Relaxed structures: Cd6Sb3As

In Cd6Sb3As, every Cd atom was replaced by Mg, Cu or Hg. Each began in the structure of Cd6Sb3As, and the atoms and the lattice relaxed within its symmetry.

Cu6Sb3As (R-3m), unstable to distortion according to a learned potential, relaxed in PBEsol (VASP):
{"group": "R-3m", "cell": {"a": 8.269, "c": 9.909}, "sites": [["As", "3a", 0, 0, 0], ["Cu", "18h", 0.0189, 0.5095, 0.7406], ["Sb", "9e", 0, 0.5, 0]]}

Hg6Sb3As (R-3m), unstable to distortion according to a learned potential, relaxed in PBEsol (VASP):
{"group": "R-3m", "cell": {"a": 9.1, "c": 12.298}, "sites": [["As", "3a", 0, 0, 0], ["Hg", "18h", 0.0189, 0.5095, 0.7631], ["Sb", "9e", 0, 0.5, 0]]}

Hg6Sb3As (R-3m), held on the lattice of Cd6Sb3As, relaxed in r2SCAN (VASP):
{"group": "R-3m", "cell": {"a": 9.287, "c": 11.914}, "sites": [["As", "3a", 0, 0, 0], ["Hg", "18h", 0.0161, 0.5081, 0.7568], ["Sb", "9e", 0, 0.5, 0]]}

Hg6Sb3As (R-3m), held on the lattice of Cd6Sb3As, relaxed in PBEsol (VASP):
{"group": "R-3m", "cell": {"a": 9.097, "c": 12.066}, "sites": [["As", "3a", 0, 0, 0], ["Hg", "18h", 0.018, 0.509, 0.7612], ["Sb", "9e", 0, 0.5, 0]]}
